Relaxed structures: PdAl

In PdAl, every Pd atom was replaced by Co, Ni, Ag or Au. Each began in the structure of PdAl, and the atoms and the lattice relaxed within its symmetry.

PdAl (P213), relaxed in HSE12s+SOC (our DFT code):
{"group": "P2_13", "cell": {"a": 4.856}, "sites": [["Al", "4a", 0.0936, 0.5936, 0.9064], ["Pd", "4a", 0.1034, 0.1034, 0.1034]]}

CoAl (P213), relaxed in OFR2 (VASP):
{"group": "P2_13", "cell": {"a": 4.536}, "sites": [["Al", "4a", 0.0939, 0.5939, 0.9061], ["Co", "4a", 0.1064, 0.1064, 0.1064]]}

NiAl (P213), relaxed in OFR2 (VASP):
{"group": "P2_13", "cell": {"a": 4.571}, "sites": [["Al", "4a", 0.0945, 0.5945, 0.9055], ["Ni", "4a", 0.1038, 0.1038, 0.1038]]}

AgAl (P213), unstable to distortion according to a learned potential, relaxed in LDA (VASP):
{"group": "P2_13", "cell": {"a": 5.031}, "sites": [["Ag", "4a", 0.0988, 0.0988, 0.0988], ["Al", "4a", 0.0999, 0.5999, 0.9001]]}

AgAl (P213), unstable to distortion according to a learned potential, relaxed in OFR2 (VASP):
{"group": "P2_13", "cell": {"a": 5.074}, "sites": [["Ag", "4a", 0.0991, 0.0991, 0.0991], ["Al", "4a", 0.1005, 0.6005, 0.8995]]}

AgAl (P213), unstable to distortion according to a learned potential, relaxed in HSE06 (our DFT code):
{"group": "P2_13", "cell": {"a": 5.131}, "sites": [["Ag", "4a", 0.1004, 0.1004, 0.1004], ["Al", "4a", 0.1013, 0.6013, 0.8987]]}

AuAl (P213), unstable to distortion according to a learned potential, relaxed in LDA (VASP):
{"group": "P2_13", "cell": {"a": 5.046}, "sites": [["Al", "4a", 0.0913, 0.5913, 0.9087], ["Au", "4a", 0.0766, 0.0766, 0.0766]]}

AuAl (P213), unstable to distortion according to a learned potential, relaxed in OFR2 (VASP):
{"group": "P2_13", "cell": {"a": 5.078}, "sites": [["Al", "4a", 0.092, 0.592, 0.908], ["Au", "4a", 0.0751, 0.0751, 0.0751]]}

AuAl (P213), unstable to distortion according to a learned potential, relaxed in HSE12s+SOC (our DFT code):
{"group": "P2_13", "cell": {"a": 5.084}, "sites": [["Al", "4a", 0.096, 0.596, 0.904], ["Au", "4a", 0.0796, 0.0796, 0.0796]]}

AuAl (P213), held on the lattice of PdAl, relaxed in r2SCAN (our DFT code):
{"group": "P2_13", "cell": {"a": 4.864}, "sites": [["Al", "4a", 0.0963, 0.5963, 0.9037], ["Au", "4a", 0.0844, 0.0844, 0.0844]]}

AuAl (P213), held on the lattice of PdAl, relaxed in PBEsol (our DFT code):
{"group": "P2_13", "cell": {"a": 4.85}, "sites": [["Al", "4a", 0.0958, 0.5958, 0.9042], ["Au", "4a", 0.0853, 0.0853, 0.0853]]}

AuAl (P213), held on the lattice of PdAl, relaxed in LDA (VASP):
{"group": "P2_13", "cell": {"a": 4.817}, "sites": [["Al", "4a", 0.0955, 0.5955, 0.9045], ["Au", "4a", 0.0849, 0.0849, 0.0849]]}

AuAl (P213), held on the lattice of PdAl, relaxed in OFR2 (VASP):
{"group": "P2_13", "cell": {"a": 4.848}, "sites": [["Al", "4a", 0.096, 0.596, 0.904], ["Au", "4a", 0.0844, 0.0844, 0.0844]]}

AuAl (P213), held on the lattice of PdAl, relaxed in HSE06 (our DFT code):
{"group": "P2_13", "cell": {"a": 4.864}, "sites": [["Al", "4a", 0.0969, 0.5969, 0.9031], ["Au", "4a", 0.086, 0.086, 0.086]]}
